Computed properties of HfZrW2P4 (Pmm2)

This crystal was built from ZrWP2 (Imm2; itself made from NbP by substitution) by making a 1 + 1 superlattice of Zr and Hf (100) planes ({100} on the underlying tetragonal axes).

How was it computed?
The DFT code relaxed the cell in PBEsol, with the DFT code's soft PAW datasets, plane waves to 420 eV, Gaussian smearing of 0.1 eV. That geometry also served for r2SCAN. A copy was also relaxed with the machine-learned potential SevenNet-l3i5.

Computing times, on virtual CPUs of a shared Intel Xeon (Granite Rapids) server
Method | k-points | One run
PBEsol | 12×12×4 | 2.7 min on 2 CPUs
r2SCAN | 12×12×4 | 8.3 min on 2 CPUs
SevenNet-l3i5 | n/a | under 1 s on 1 CPU
One run is the wall time to compute the 8-atom cell from scratch, at fixed geometry with those k-points, plus any analysis of its bands, orbitals and charges, which differs between methods.

The density of states is a broadened average over interpolated bands, and can be 20% or more from the value at the Fermi level itself. The formation energy's elemental references include orthorhombic P.

Where are the atoms?
data_HfZrW2P4
_symmetry_space_group_name_H-M 'Pmm2'
_symmetry_Int_Tables_number 25
_cell_length_a 3.255
_cell_length_b 3.379
_cell_length_c 11.5
_cell_angle_alpha 90
_cell_angle_beta 90
_cell_angle_gamma 90
loop_
_atom_site_label
_atom_site_fract_x
_atom_site_fract_y
_atom_site_fract_z
P1 0 0 0.0917
P2 0.5 0.5 0.5882
P3 0 0.5 0.3296
P4 0.5 0 0.8267
Hf1 0 0 0.4996
Zr1 0.5 0.5 0.9997
W1 0 0.5 0.746
W2 0.5 0 0.249

What does the calculation predict?
Formation energy (eV/atom): PBEsol gives −0.926, SevenNet-l3i5 gives −0.864
Volume per atom (Å³): PBEsol gives 15.81, SevenNet-l3i5 gives 16.20
Bulk modulus (GPa): SevenNet-l3i5 gives 213
Density of states within 0.4 eV of E_F (states/eV per atom): PBEsol gives 0.25, r2SCAN gives 0.21

It has no band gap in PBEsol.

What is known of its stability?
At 0 K, SevenNet-l3i5 finds no imaginary vibration in a supercell of 32 atoms.